Relaxed structures: Cd2SnGeAs4

The Ge and Cd atoms of Cd2SnGeAs4 were arranged in different patterns on the sites that they share. All patterns used one cell of 16 atoms with 6 of these sites, and the atoms and the lattice relaxed.

Cd2SnGeAs4 (Fmm2), relaxed in r2SCAN (VASP):
{"group": "Fmm2", "cell": {"a": 8.357, "b": 8.359, "c": 12.299}, "sites": [["As", "8c", 0, 0.2357, 0.6209], ["As", "8d", 0.2356, 0, 0.3791], ["Cd", "8b", 0.25, 0.25, 0.25], ["Ge", "4a", 0, 0, 0.5], ["Sn", "4a", 0, 0, 0]]}

Cd2SnGeAs4 (Fmm2), relaxed in PBEsol (GPAW):
{"group": "Fmm2", "cell": {"a": 8.343, "b": 8.346, "c": 12.147}, "sites": [["As", "8c", 0, 0.2363, 0.6228], ["As", "8d", 0.2363, 0, 0.3772], ["Cd", "8b", 0.25, 0.25, 0.25], ["Ge", "4a", 0, 0, 0.5], ["Sn", "4a", 0, 0, 0]]}

Cd2SnGeAs4 (C2), relaxed in r2SCAN (VASP):
{"group": "C2", "cell": {"a": 8.576, "b": 11.681, "c": 6.064, "beta": 135.0}, "sites": [["As", "4c", 0.2331, 0.8695, 0.9692], ["As", "4c", 0.2362, 0.6305, 0.503], ["Cd", "2a", 0, 0.5, 0], ["Cd", "2b", 0, 0.2501, 0.5], ["Ge", "2b", 0, 0.7499, 0.5], ["Sn", "2a", 0, 0, 0]]}

Cd2SnGeAs4 (C2), relaxed in PBEsol (GPAW):
{"group": "C2", "cell": {"a": 8.507, "b": 11.671, "c": 6.016, "beta": 134.99}, "sites": [["As", "4c", 0.2368, 0.6303, 0.9742], ["As", "4c", 0.2374, 0.8697, 0.5007], ["Cd", "2a", 0, 0.5, 0], ["Cd", "2b", 0, 0.2501, 0.5], ["Ge", "2b", 0, 0.75, 0.5], ["Sn", "2a", 0, 0, 0]]}

Cd2SnGeAs4 (Ama2), relaxed in PBEsol (GPAW):
{"group": "Ama2", "cell": {"a": 8.516, "b": 8.461, "c": 11.869}, "sites": [["As", "4b", 0.25, 0.4942, 0.1181], ["As", "4b", 0.25, 0.4984, 0.6209], ["As", "8c", 0.0011, 0.2437, 0.8806], ["Cd", "4a", 0, 0, 0.5024], ["Cd", "4b", 0.25, 0.2599, 0.2526], ["Ge", "4a", 0, 0, 0.9959], ["Sn", "4b", 0.25, 0.2308, 0.7489]]}

Cd2SnGeAs4 (Aem2), relaxed in PBEsol (GPAW):
{"group": "Aem2", "cell": {"a": 8.462, "b": 8.463, "c": 11.876}, "sites": [["As", "4c", 0.0037, 0.25, 0.3908], ["As", "4c", 0.4983, 0.25, 0.8669], ["As", "8d", 0.2425, 0.0001, 0.6203], ["Cd", "4b", 0.5, 0, 0.4916], ["Cd", "4c", 0.2446, 0.25, 0.2492], ["Ge", "4a", 0, 0, 0.0099], ["Sn", "4c", 0.2421, 0.25, 0.7511]]}
